Computed properties of Sr2TeBr2 (R-3m)

The starting structure is a calculated one from the Alexandria database (agm002257600).

The geometry is from HSE06+D3 (VASP, 450 eV cutoff) under symmetry constraints. Values from r2SCAN+D3(BJ) (VASP), the machine-learned potential MACE-MPA-0+D3(BJ) and r2SCAN+rVV10 (VASP) follow a separate relaxation.

Computing times, on virtual CPUs of a shared Intel Xeon server
Method | k-points | One run
HSE06+D3 (VASP) | 3×3×3 | 4 min on 1 CPU
r2SCAN+D3(BJ) (VASP) | 6×6×6 | 2 min on 1 CPU
r2SCAN+rVV10 (VASP) | 6×6×6 | 3.6 min on 2 CPUs
SCAN+rVV10 (VASP) | 6×6×6 | 3.1 min on 1 CPU
DD-PBE0 (VASP) | 4×4×4 | 3.1 min on 6 CPUs
HSE06+BSE (VASP) | 6×6×6 | 27 min on 16 CPUs
MACE-MPA-0+D3(BJ) | n/a | under 1 s on 1 CPU
One run is the wall time to compute the 5-atom cell from scratch, at fixed geometry with those k-points, plus any analysis of its bands, orbitals and charges, which differs between methods. One run of DD-PBE0 (VASP) leaves out the run for its permittivity. Semilocal runs correct the energies, forces and stresses of HSE06+D3 (VASP) for a coarse k-mesh, and a single run's time leaves them out. The time of a method with +BSE in its name includes its semilocal bands and screening, but not the run whose gap it borrows.

Spin-orbit coupling is left out of the properties listed below, though the crystal holds Te. The formation energy's elemental references include the Br2 molecule. HSE06+D3 (VASP): In tests on layered crystals, this functional mostly had a layer's own lattice within 1%, but put the layers 2 to 3% too far apart. The HSE06+D3 k-mesh is coarse, which can put its gap about 0.1 eV off.

Property | HSE06+D3 | r2SCAN+D3(BJ) | MACE-MPA-0+D3(BJ) | r2SCAN+rVV10
Band gap (eV) | 3.70 | 3.23 | n/a | 3.18
Formation energy (eV/atom) | n/a | −2.363 | −2.144 | −2.349
Volume per atom (Å³) | 37.68 | 36.96 | 36.37 | 36.98
Bulk modulus (GPa) | 16 | 19 | 14 | n/a
Harmonic-mean electron mass (m_e) | n/a | 0.595 | n/a | 0.584
Harmonic-mean hole mass (m_e) | n/a | 0.75 | n/a | 0.73
Shear modulus (GPa) | 9 | 10 | 7 | n/a
Highest TO phonon at Γ (cm⁻¹) | n/a | n/a | 152 | n/a

In HSE06+D3 the gap is indirect; the valence edge is mainly Te p. Excitons were added by the Bethe-Salpeter equation (HSE06+BSE, in VASP), on PBEsol bands moved rigidly to the gap of HSE06+D3. In tests, such excitons' binding energies lay up to 35% above those of published calculations. The ions are held still. In a polar crystal their screening weakens the real binding, at times severalfold if it is well under 1 eV. The equation's k-mesh and limited bands can put its refractive index 5% off, or 10% near the absorption edge. HSE06's gap is often 1 to 3 eV too narrow in a wide-gap crystal, and about 1 eV in a thin film, which puts the excitons too low by as much, and an index up to 15% too high. In HSE06+BSE, the lowest direct exciton's binding energy is 0.48 eV, the lowest bright exciton's energy is 3.46 eV and the mean refractive index at 589 nm is 2.25. The binding energy counts from the smallest direct gap, and that exciton is dark or weak.

At 0 K, rev-vdW-DF2 in the program VASP finds no imaginary vibration at the zone centre.

{"space_group": "R-3m (No. 166, hexagonal axes)", "abc_angstrom": [4.647, 4.647, 30.221], "angles": [90, 90, 120], "sites": [["Br", "6c", 0, 0, 0.2191], ["Sr", "6c", 0, 0, 0.3984], ["Te", "3a", 0, 0, 0]]}

Sr has 3 Br at 3.07 and 3 Te at 3.33 Å.